Relaxed structures: Au

Biaxial strain was applied to pure Au in the (11-20) plane. Positive strain is tensile. The atoms and the rest of the lattice relaxed, so that the only stress is the imposed one.

Au (P63/mmc), -1.6% biaxial strain in the (11-20) plane, relaxed in PBE (VASP):
{"group": "Cmcm", "cell": {"a": 2.998, "b": 4.979, "c": 4.795}, "sites": [["Au", "4c", 0, 0.3292, 0.25]]}

Au (P63/mmc), -0.8% biaxial strain in the (11-20) plane, relaxed in PBE (VASP):
{"group": "Cmcm", "cell": {"a": 2.966, "b": 5.02, "c": 4.834}, "sites": [["Au", "4c", 0, 0.3315, 0.25]]}

Au (P63/mmc), +0.8% biaxial strain in the (11-20) plane, relaxed in PBE (VASP):
{"group": "Cmcm", "cell": {"a": 2.871, "b": 5.101, "c": 4.912}, "sites": [["Au", "4c", 0, 0.3343, 0.75]]}

Au (P63/mmc), +1.6% biaxial strain in the (11-20) plane, relaxed in PBE (VASP):
{"group": "Cmcm", "cell": {"a": 2.845, "b": 5.141, "c": 4.951}, "sites": [["Au", "4c", 0, 0.3351, 0.75]]}

Au (P63/mmc), +1.6% biaxial strain in the (11-20) plane, other dimensions held, relaxed in PBE (VASP):
{"group": "Cmcm", "cell": {"a": 2.922, "b": 5.141, "c": 4.951}, "sites": [["Au", "4c", 0, 0.3338, 0.75]]}
